Relaxed structures: CdZn4Se5

Biaxial strain was applied to CdZn4Se5 in the (0001) plane. Positive strain is tensile. Indices refer to the conventional cell of the ordered crystal (R3m). On the cubic axes of the simpler crystal in which Zn and Cd aren't told apart, (0001) is of the type {111}. The atoms and the rest of the lattice relaxed, so that the only stress is the imposed one.

CdZn4Se5 (R3m), relaxed in HSE06 (our DFT code):
{"group": "R3m", "cell": {"a": 4.086, "c": 50.347}, "sites": [["Cd", "3a", 0, 0, 0.0001], ["Se", "3a", 0, 0, 0.1511], ["Se", "3a", 0, 0, 0.355], ["Se", "3a", 0, 0, 0.5493], ["Se", "3a", 0, 0, 0.753], ["Se", "3a", 0, 0, 0.9476], ["Zn", "3a", 0, 0, 0.2001], ["Zn", "3a", 0, 0, 0.4039], ["Zn", "3a", 0, 0, 0.5983], ["Zn", "3a", 0, 0, 0.802]]}

CdZn4Se5 (R3m), relaxed in r2SCAN+D3(BJ) (our DFT code):
{"group": "R3m", "cell": {"a": 4.038, "c": 49.886}, "sites": [["Cd", "3a", 0, 0, 0.0002], ["Se", "3a", 0, 0, 0.0528], ["Se", "3a", 0, 0, 0.2468], ["Se", "3a", 0, 0, 0.4508], ["Se", "3a", 0, 0, 0.6445], ["Se", "3a", 0, 0, 0.8488], ["Zn", "3a", 0, 0, 0.1979], ["Zn", "3a", 0, 0, 0.4019], ["Zn", "3a", 0, 0, 0.5958], ["Zn", "3a", 0, 0, 0.7999]]}

CdZn4Se5 (R3m), relaxed in vdW-DF2 (SIESTA):
{"group": "R3m", "cell": {"a": 4.247, "c": 52.28}, "sites": [["Cd", "3a", 0, 0, 0.9998], ["Se", "3a", 0, 0, 0.0524], ["Se", "3a", 0, 0, 0.2471], ["Se", "3a", 0, 0, 0.4507], ["Se", "3a", 0, 0, 0.6451], ["Se", "3a", 0, 0, 0.8489], ["Zn", "3a", 0, 0, 0.198], ["Zn", "3a", 0, 0, 0.4016], ["Zn", "3a", 0, 0, 0.5962], ["Zn", "3a", 0, 0, 0.7998]]}

CdZn4Se5 (R3m), -0.75% biaxial strain in the (0001) plane, relaxed in HSE06 (our DFT code):
{"group": "R3m", "cell": {"a": 4.055, "c": 50.594}, "sites": [["Cd", "3a", 0, 0, 0.9999], ["Se", "3a", 0, 0, 0.1513], ["Se", "3a", 0, 0, 0.3552], ["Se", "3a", 0, 0, 0.5494], ["Se", "3a", 0, 0, 0.7531], ["Se", "3a", 0, 0, 0.9477], ["Zn", "3a", 0, 0, 0.2], ["Zn", "3a", 0, 0, 0.4038], ["Zn", "3a", 0, 0, 0.5982], ["Zn", "3a", 0, 0, 0.8019]]}

CdZn4Se5 (R3m), -0.75% biaxial strain in the (0001) plane, relaxed in PBEsol (our DFT code):
{"group": "R3m", "cell": {"a": 4.007, "c": 50.058}, "sites": [["Cd", "3a", 0, 0, 0.0003], ["Se", "3a", 0, 0, 0.0525], ["Se", "3a", 0, 0, 0.2468], ["Se", "3a", 0, 0, 0.4506], ["Se", "3a", 0, 0, 0.6445], ["Se", "3a", 0, 0, 0.8487], ["Zn", "3a", 0, 0, 0.1981], ["Zn", "3a", 0, 0, 0.402], ["Zn", "3a", 0, 0, 0.596], ["Zn", "3a", 0, 0, 0.8]]}

CdZn4Se5 (R3m), -0.75% biaxial strain in the (0001) plane, relaxed in r2SCAN (our DFT code):
{"group": "R3m", "cell": {"a": 4.031, "c": 50.388}, "sites": [["Cd", "3a", 0, 0, 0.0003], ["Se", "3a", 0, 0, 0.0526], ["Se", "3a", 0, 0, 0.2467], ["Se", "3a", 0, 0, 0.4507], ["Se", "3a", 0, 0, 0.6444], ["Se", "3a", 0, 0, 0.8487], ["Zn", "3a", 0, 0, 0.1981], ["Zn", "3a", 0, 0, 0.4021], ["Zn", "3a", 0, 0, 0.596], ["Zn", "3a", 0, 0, 0.8001]]}

CdZn4Se5 (R3m), -0.75% biaxial strain in the (0001) plane, relaxed in r2SCAN+D3(BJ) (our DFT code):
{"group": "R3m", "cell": {"a": 4.008, "c": 50.141}, "sites": [["Cd", "3a", 0, 0, 0.0004], ["Se", "3a", 0, 0, 0.0526], ["Se", "3a", 0, 0, 0.2467], ["Se", "3a", 0, 0, 0.4507], ["Se", "3a", 0, 0, 0.6443], ["Se", "3a", 0, 0, 0.8487], ["Zn", "3a", 0, 0, 0.1981], ["Zn", "3a", 0, 0, 0.4021], ["Zn", "3a", 0, 0, 0.5959], ["Zn", "3a", 0, 0, 0.8001]]}

CdZn4Se5 (R3m), -0.75% biaxial strain in the (0001) plane, relaxed in vdW-DF2 (SIESTA):
{"group": "R3m", "cell": {"a": 4.215, "c": 52.567}, "sites": [["Cd", "3a", 0, 0, 0], ["Se", "3a", 0, 0, 0.0523], ["Se", "3a", 0, 0, 0.2469], ["Se", "3a", 0, 0, 0.4505], ["Se", "3a", 0, 0, 0.645], ["Se", "3a", 0, 0, 0.8487], ["Zn", "3a", 0, 0, 0.1982], ["Zn", "3a", 0, 0, 0.4017], ["Zn", "3a", 0, 0, 0.5963], ["Zn", "3a", 0, 0, 0.8]]}

CdZn4Se5 (R3m), -1.5% biaxial strain in the (0001) plane, relaxed in HSE06 (our DFT code):
{"group": "R3m", "cell": {"a": 4.025, "c": 50.845}, "sites": [["Cd", "3a", 0, 0, 0.0003], ["Se", "3a", 0, 0, 0.0522], ["Se", "3a", 0, 0, 0.2467], ["Se", "3a", 0, 0, 0.4504], ["Se", "3a", 0, 0, 0.6446], ["Se", "3a", 0, 0, 0.8486], ["Zn", "3a", 0, 0, 0.1983], ["Zn", "3a", 0, 0, 0.402], ["Zn", "3a", 0, 0, 0.5963], ["Zn", "3a", 0, 0, 0.8001]]}

CdZn4Se5 (R3m), -1.5% biaxial strain in the (0001) plane, relaxed in r2SCAN (our DFT code):
{"group": "R3m", "cell": {"a": 4.001, "c": 50.641}, "sites": [["Cd", "3a", 0, 0, 0.9995], ["Se", "3a", 0, 0, 0.1515], ["Se", "3a", 0, 0, 0.3558], ["Se", "3a", 0, 0, 0.5494], ["Se", "3a", 0, 0, 0.7535], ["Se", "3a", 0, 0, 0.9475], ["Zn", "3a", 0, 0, 0.1998], ["Zn", "3a", 0, 0, 0.4039], ["Zn", "3a", 0, 0, 0.5978], ["Zn", "3a", 0, 0, 0.8018]]}

CdZn4Se5 (R3m), -1.5% biaxial strain in the (0001) plane, relaxed in r2SCAN+D3(BJ) (our DFT code):
{"group": "R3m", "cell": {"a": 3.978, "c": 50.4}, "sites": [["Cd", "3a", 0, 0, 0.0006], ["Se", "3a", 0, 0, 0.0525], ["Se", "3a", 0, 0, 0.2465], ["Se", "3a", 0, 0, 0.4506], ["Se", "3a", 0, 0, 0.6441], ["Se", "3a", 0, 0, 0.8485], ["Zn", "3a", 0, 0, 0.1982], ["Zn", "3a", 0, 0, 0.4023], ["Zn", "3a", 0, 0, 0.596], ["Zn", "3a", 0, 0, 0.8002]]}

CdZn4Se5 (R3m), -1.5% biaxial strain in the (0001) plane, relaxed in vdW-DF2 (SIESTA):
{"group": "R3m", "cell": {"a": 4.183, "c": 52.845}, "sites": [["Cd", "3a", 0, 0, 0.0002], ["Se", "3a", 0, 0, 0.0521], ["Se", "3a", 0, 0, 0.2468], ["Se", "3a", 0, 0, 0.4504], ["Se", "3a", 0, 0, 0.6448], ["Se", "3a", 0, 0, 0.8486], ["Zn", "3a", 0, 0, 0.1983], ["Zn", "3a", 0, 0, 0.4019], ["Zn", "3a", 0, 0, 0.5964], ["Zn", "3a", 0, 0, 0.8001]]}

CdZn4Se5 (R3m), -2.25% biaxial strain in the (0001) plane, relaxed in HSE06 (our DFT code):
{"group": "R3m", "cell": {"a": 3.994, "c": 51.1}, "sites": [["Cd", "3a", 0, 0, 0.0005], ["Se", "3a", 0, 0, 0.0521], ["Se", "3a", 0, 0, 0.2466], ["Se", "3a", 0, 0, 0.4503], ["Se", "3a", 0, 0, 0.6444], ["Se", "3a", 0, 0, 0.8484], ["Zn", "3a", 0, 0, 0.1984], ["Zn", "3a", 0, 0, 0.4022], ["Zn", "3a", 0, 0, 0.5964], ["Zn", "3a", 0, 0, 0.8003]]}

CdZn4Se5 (R3m), -2.25% biaxial strain in the (0001) plane, relaxed in PBEsol (our DFT code):
{"group": "R3m", "cell": {"a": 3.946, "c": 50.593}, "sites": [["Cd", "3a", 0, 0, 0.9992], ["Se", "3a", 0, 0, 0.1516], ["Se", "3a", 0, 0, 0.3559], ["Se", "3a", 0, 0, 0.5496], ["Se", "3a", 0, 0, 0.7536], ["Se", "3a", 0, 0, 0.9477], ["Zn", "3a", 0, 0, 0.1997], ["Zn", "3a", 0, 0, 0.4037], ["Zn", "3a", 0, 0, 0.5977], ["Zn", "3a", 0, 0, 0.8016]]}

CdZn4Se5 (R3m), -2.25% biaxial strain in the (0001) plane, relaxed in r2SCAN (our DFT code):
{"group": "R3m", "cell": {"a": 3.97, "c": 50.897}, "sites": [["Cd", "3a", 0, 0, 0.9993], ["Se", "3a", 0, 0, 0.1516], ["Se", "3a", 0, 0, 0.356], ["Se", "3a", 0, 0, 0.5496], ["Se", "3a", 0, 0, 0.7536], ["Se", "3a", 0, 0, 0.9476], ["Zn", "3a", 0, 0, 0.1996], ["Zn", "3a", 0, 0, 0.4038], ["Zn", "3a", 0, 0, 0.5976], ["Zn", "3a", 0, 0, 0.8017]]}

CdZn4Se5 (R3m), -2.25% biaxial strain in the (0001) plane, relaxed in r2SCAN+D3(BJ) (our DFT code):
{"group": "R3m", "cell": {"a": 3.948, "c": 50.662}, "sites": [["Cd", "3a", 0, 0, 0.9992], ["Se", "3a", 0, 0, 0.1516], ["Se", "3a", 0, 0, 0.356], ["Se", "3a", 0, 0, 0.5496], ["Se", "3a", 0, 0, 0.7537], ["Se", "3a", 0, 0, 0.9476], ["Zn", "3a", 0, 0, 0.1996], ["Zn", "3a", 0, 0, 0.4038], ["Zn", "3a", 0, 0, 0.5975], ["Zn", "3a", 0, 0, 0.8017]]}

CdZn4Se5 (R3m), -2.25% biaxial strain in the (0001) plane, relaxed in vdW-DF2 (SIESTA):
{"group": "R3m", "cell": {"a": 4.151, "c": 53.11}, "sites": [["Cd", "3a", 0, 0, 0.9996], ["Se", "3a", 0, 0, 0.1515], ["Se", "3a", 0, 0, 0.3554], ["Se", "3a", 0, 0, 0.5497], ["Se", "3a", 0, 0, 0.7534], ["Se", "3a", 0, 0, 0.948], ["Zn", "3a", 0, 0, 0.1998], ["Zn", "3a", 0, 0, 0.4035], ["Zn", "3a", 0, 0, 0.598], ["Zn", "3a", 0, 0, 0.8016]]}

CdZn4Se5 (R3m), -2.25% biaxial strain in the (0001) plane, other dimensions held, relaxed in HSE06 (our DFT code):
{"group": "R3m", "cell": {"a": 3.994, "c": 50.348}, "sites": [["Cd", "3a", 0, 0, 0.0004], ["Se", "3a", 0, 0, 0.0523], ["Se", "3a", 0, 0, 0.2467], ["Se", "3a", 0, 0, 0.4505], ["Se", "3a", 0, 0, 0.6445], ["Se", "3a", 0, 0, 0.8486], ["Zn", "3a", 0, 0, 0.1982], ["Zn", "3a", 0, 0, 0.402], ["Zn", "3a", 0, 0, 0.5962], ["Zn", "3a", 0, 0, 0.8001]]}

CdZn4Se5 (R3m), -2.25% biaxial strain in the (0001) plane, other dimensions held, relaxed in PBEsol (our DFT code):
{"group": "R3m", "cell": {"a": 3.946, "c": 49.799}, "sites": [["Cd", "3a", 0, 0, 0.9993], ["Se", "3a", 0, 0, 0.1514], ["Se", "3a", 0, 0, 0.3557], ["Se", "3a", 0, 0, 0.5494], ["Se", "3a", 0, 0, 0.7534], ["Se", "3a", 0, 0, 0.9475], ["Zn", "3a", 0, 0, 0.1999], ["Zn", "3a", 0, 0, 0.4039], ["Zn", "3a", 0, 0, 0.5979], ["Zn", "3a", 0, 0, 0.8018]]}

CdZn4Se5 (R3m), -2.25% biaxial strain in the (0001) plane, other dimensions held, relaxed in r2SCAN (our DFT code):
{"group": "R3m", "cell": {"a": 3.97, "c": 50.14}, "sites": [["Cd", "3a", 0, 0, 0.9994], ["Se", "3a", 0, 0, 0.1515], ["Se", "3a", 0, 0, 0.3558], ["Se", "3a", 0, 0, 0.5494], ["Se", "3a", 0, 0, 0.7535], ["Se", "3a", 0, 0, 0.9474], ["Zn", "3a", 0, 0, 0.1998], ["Zn", "3a", 0, 0, 0.404], ["Zn", "3a", 0, 0, 0.5978], ["Zn", "3a", 0, 0, 0.8019]]}

CdZn4Se5 (R3m), -2.25% biaxial strain in the (0001) plane, other dimensions held, relaxed in r2SCAN+D3(BJ) (our DFT code):
{"group": "R3m", "cell": {"a": 3.948, "c": 49.888}, "sites": [["Cd", "3a", 0, 0, 0.9993], ["Se", "3a", 0, 0, 0.1515], ["Se", "3a", 0, 0, 0.3559], ["Se", "3a", 0, 0, 0.5494], ["Se", "3a", 0, 0, 0.7535], ["Se", "3a", 0, 0, 0.9474], ["Zn", "3a", 0, 0, 0.1998], ["Zn", "3a", 0, 0, 0.4041], ["Zn", "3a", 0, 0, 0.5977], ["Zn", "3a", 0, 0, 0.8019]]}

CdZn4Se5 (R3m), -2.25% biaxial strain in the (0001) plane, other dimensions held, relaxed in vdW-DF2 (SIESTA):
{"group": "R3m", "cell": {"a": 4.151, "c": 52.279}, "sites": [["Cd", "3a", 0, 0, 0.9997], ["Se", "3a", 0, 0, 0.1514], ["Se", "3a", 0, 0, 0.3553], ["Se", "3a", 0, 0, 0.5496], ["Se", "3a", 0, 0, 0.7532], ["Se", "3a", 0, 0, 0.9478], ["Zn", "3a", 0, 0, 0.1999], ["Zn", "3a", 0, 0, 0.4036], ["Zn", "3a", 0, 0, 0.5981], ["Zn", "3a", 0, 0, 0.8017]]}
